Ta2Mo3CrN6 (C2/m)

The starting structure is that of MoN (P6_3/mmc), with 1/3 of the Mo replaced by Ta and 1/6 of the Mo replaced by Cr in one ordered arrangement.

How was it computed?
The geometry is from r2SCAN (VASP, 520 eV cutoff) under symmetry constraints. Values from PBEsol (VASP) and the machine-learned potential PET-OMat-S follow a separate relaxation.

Computing times, on virtual CPUs of a shared Intel Xeon server
Method | k-points | One run
r2SCAN (VASP) | 10×5×10 | not given
PBEsol (VASP) | 10×5×10 | not given
MS-B86bl (VASP) | 10×5×10 | not given
rSCAN (VASP) | 10×5×10 | not given
PET-OMat-S | n/a | under 1 s on 1 CPU
PBEsol+DMFT (w2dynamics) | 12×6×12 | 18 min on 16 CPUs
One run is the wall time to compute the 12-atom cell from scratch, at fixed geometry with those k-points, plus any analysis of its bands, orbitals and charges, which differs between methods. DMFT's k-points and times are for primitive cells, which can have fewer atoms, and one run covers its bands and all the iterations of its loop.

The properties listed below are for a state with no moment on Cr. The density of states is a broadened average over interpolated bands, and can be 20% or more from the value at the Fermi level itself. The k-mesh alone can make changes of about 3% in the density of states, so its trend here is hardly resolved.

Where are the atoms?
The crystal is monoclinic, C2/m (No. 12), with a = 14.788 Å, b = 2.875 Å, c = 5.655 Å, β = 90.1°. Its sites are N 4i (0.1110, 0, 0.252), 4i (0.4480, 0, 0.257), 4i (0.2225, 0, 0.739); Cr 2c (0, 0, 1/2); Mo 4i (0.6660, 0, 0.001), 2a (0, 0, 0); Ta 4i (0.3413, 0, 0.498).

What does the calculation predict?
Property | Method and value
Formation energy (eV/atom) | r2SCAN gives −0.704, PBEsol gives −0.809, PET-OMat-S gives −0.649
Volume per atom (Å³) | r2SCAN gives 10.02, PBEsol gives 9.80, PET-OMat-S gives 10.06
Bulk modulus (GPa) | PET-OMat-S gives 326
Density of states within 0.4 eV of E_F (states/eV per atom) | r2SCAN gives 0.40, PBEsol gives 0.43

It has no band gap in r2SCAN, and the states at the Fermi level are mainly Mo d and Cr d. Dynamical mean-field theory (PBEsol+DMFT in w2dynamics; U = 5.7 eV and J = 0.7 eV on Cr d; U = 3.7 eV and J = 0.53 eV on Mo d; a static U of 6 eV on N p) describes the paramagnet at 600 K. Such results depend on U and J, and some true Mott insulators stay metals. The paramagnet is a Fermi liquid. It has a mass enhancement of 1.3 and no large unscreened d moment.

What is known of its stability?
At 0 K, PET-OMat-S finds it unstable, with imaginary vibration in a supercell of 24 atoms (down to 123i cm⁻¹).